Relaxed structures: Sr4Fe4O11

In Sr4Fe4O11, one O atom in 22 (site 2 of 3) was replaced by Cl or Se. All runs used one cell of 38 atoms, in which the atoms and the lattice relaxed.

Cl substituting for O (site 2 of 3) in Sr4Fe4O11 (Cmmm), 1 in 22, spin-polarized, not the ground state, relaxed in r2SCAN:
{"group": "Imm2", "cell": {"a": 7.999, "b": 10.916, "c": 10.979}, "sites": [["Cl", "2b", 0, 0.5, 0.7197], ["Fe", "4c", 0.2207, 0, 0.2494], ["Fe", "4c", 0.2495, 0.5, 0.2469], ["Fe", "8e", 0.2439, 0.2514, 0.5006], ["O", "2a", 0, 0, 0.2901], ["O", "2a", 0, 0, 0.739], ["O", "2b", 0, 0.5, 0.2531], ["O", "4d", 0, 0.2576, 0.5066], ["O", "8e", 0.2032, 0.131, 0.1209], ["O", "8e", 0.2243, 0.3671, 0.8807], ["O", "8e", 0.2353, 0.3696, 0.12], ["O", "8e", 0.2359, 0.1285, 0.8796], ["Sr", "2a", 0, 0, 0.5106], ["Sr", "2a", 0, 0, 0.9906], ["Sr", "2b", 0, 0.5, 0.0055], ["Sr", "2b", 0, 0.5, 0.4721], ["Sr", "4d", 0, 0.2366, 0.7445], ["Sr", "4d", 0, 0.2537, 0.2587]]}

Cl substituting for O (site 2 of 3) in Sr4Fe4O11 (Cmmm), 1 in 22, spin-polarized, not the ground state, relaxed in PBEsol:
{"group": "Imm2", "cell": {"a": 7.821, "b": 10.757, "c": 10.809}, "sites": [["Cl", "2b", 0, 0.5, 0.2742], ["Fe", "4c", 0.2236, 0, 0.7465], ["Fe", "4c", 0.2499, 0.5, 0.7524], ["Fe", "8e", 0.2421, 0.2518, 0.4984], ["O", "2a", 0, 0, 0.2615], ["O", "2a", 0, 0, 0.7255], ["O", "2b", 0, 0.5, 0.7471], ["O", "4d", 0, 0.2559, 0.495], ["O", "8e", 0.2111, 0.1295, 0.8776], ["O", "8e", 0.2364, 0.3722, 0.8775], ["O", "8e", 0.2366, 0.1268, 0.1232], ["O", "8e", 0.2377, 0.371, 0.1211], ["Sr", "2a", 0, 0, 0.0057], ["Sr", "2a", 0, 0, 0.4944], ["Sr", "2b", 0, 0.5, 0.5252], ["Sr", "2b", 0, 0.5, 0.9922], ["Sr", "4d", 0, 0.2357, 0.256], ["Sr", "4d", 0, 0.253, 0.7415]]}

Se substituting for O (site 2 of 3) in Sr4Fe4O11 (Cmmm), 1 in 22, spin-polarized, not the ground state, relaxed in r2SCAN:
{"group": "Imm2", "cell": {"a": 8.022, "b": 10.966, "c": 11.012}, "sites": [["Fe", "4c", 0.2188, 0, 0.2425], ["Fe", "4c", 0.2488, 0.5, 0.2459], ["Fe", "8e", 0.242, 0.2518, 0.5008], ["O", "2a", 0, 0, 0.2852], ["O", "2a", 0, 0, 0.7372], ["O", "2b", 0, 0.5, 0.2517], ["O", "4d", 0, 0.2622, 0.5117], ["O", "8e", 0.1962, 0.1313, 0.1199], ["O", "8e", 0.2348, 0.3692, 0.1208], ["O", "8e", 0.2364, 0.1279, 0.8794], ["O", "8e", 0.2391, 0.3658, 0.8833], ["Se", "2b", 0, 0.5, 0.7281], ["Sr", "2a", 0, 0, 0.5063], ["Sr", "2a", 0, 0, 0.9881], ["Sr", "2b", 0, 0.5, 0.0066], ["Sr", "2b", 0, 0.5, 0.4714], ["Sr", "4d", 0, 0.2332, 0.7449], ["Sr", "4d", 0, 0.2533, 0.2595]]}

Se substituting for O (site 2 of 3) in Sr4Fe4O11 (Cmmm), 1 in 22, spin-polarized, not the ground state, relaxed in PBEsol:
{"group": "Imm2", "cell": {"a": 7.89, "b": 10.788, "c": 10.834}, "sites": [["Fe", "4c", 0.2233, 0, 0.7478], ["Fe", "4c", 0.2497, 0.5, 0.7533], ["Fe", "8e", 0.2373, 0.2524, 0.498], ["O", "2a", 0, 0, 0.2589], ["O", "2a", 0, 0, 0.7227], ["O", "2b", 0, 0.5, 0.7526], ["O", "4d", 0, 0.26, 0.4911], ["O", "8e", 0.2037, 0.1314, 0.8799], ["O", "8e", 0.2406, 0.3723, 0.8776], ["O", "8e", 0.2407, 0.1263, 0.1237], ["O", "8e", 0.244, 0.3686, 0.1186], ["Se", "2b", 0, 0.5, 0.2744], ["Sr", "2a", 0, 0, 0.0072], ["Sr", "2a", 0, 0, 0.4938], ["Sr", "2b", 0, 0.5, 0.5314], ["Sr", "2b", 0, 0.5, 0.9919], ["Sr", "4d", 0, 0.2322, 0.2534], ["Sr", "4d", 0, 0.2526, 0.7425]]}
